Computed properties of La4NiPd3Zn2 (Cm)

This crystal was modelled from La2Ni2Zn (Immm) by replacing 75% of the Ni by Pd in an ordered pattern.

PBEsol: plane-wave DFT, gave the structure
HSE06: hybrid DFT, relaxed for itself
MACE-MPA-0: machine-learned potential, relaxed for itself

Computing times, on virtual CPUs of a shared AMD EPYC server
Method | k-points | One run
PBEsol | 6×6×5 | 2 min on 1 CPU
r2SCAN | 6×6×5 | 2.1 min on 1 CPU
HSE06 | 6×6×5 | 2 min on 8 CPUs
MACE-MPA-0 | n/a | under 1 s on 1 CPU
One run is the wall time to compute the 10-atom cell from scratch, at fixed geometry with those k-points, plus any analysis of its bands, orbitals and charges, which differs between methods.

The properties listed below are for a state with no moment on Ni. HSE06 tends to make a metal's bands too wide and its moments too large, so a GGA is often nearer to measurement. The density of states is a broadened average over interpolated bands, and can be 20% or more from the value at the Fermi level itself.

The crystal is monoclinic (Cm). Its primitive cell in extended XYZ format, in Å:
10
Lattice="-2.2495 2.8049 4.2628 2.2495 -2.8049 4.2628 4.4822 5.5963 0" pbc="T T T"
Pd 2.259 -1.385 4.263
Pd 2.236 4.276 4.263
Pd 2.232 1.39 4.263
Ni 2.233 7.007 4.263
Zn -0.05 2.752 4.263
Zn 4.529 2.76 4.263
La 4.447 5.587 2.565
La 2.281 2.802 6.871
La 4.447 5.587 5.961
La 2.281 2.802 1.655

Property | Method and value
Formation energy (eV/atom) | PBEsol gives −0.595, HSE06 gives −0.707, MACE-MPA-0 gives −0.641
Volume per atom (Å³) | PBEsol gives 21.45, HSE06 gives 22.54, MACE-MPA-0 gives 22.73
Bulk modulus (GPa) | PBEsol gives 84, MACE-MPA-0 gives 64
Density of states within 0.4 eV of E_F (states/eV per atom) | PBEsol gives 0.76, HSE06 gives 0.56
Shear modulus (GPa) | PBEsol gives 23, MACE-MPA-0 gives 17
Debye temperature from elasticity (K) | PBEsol gives 201, MACE-MPA-0 gives 176

It has no band gap in PBEsol. It has none in HSE06 either.

At 0 K, PBEsol finds no imaginary vibration at the zone centre. Its PBEsol energy of mixing from La2Ni2Zn and La2Pd2Zn in the Immm structure is +4 meV/atom.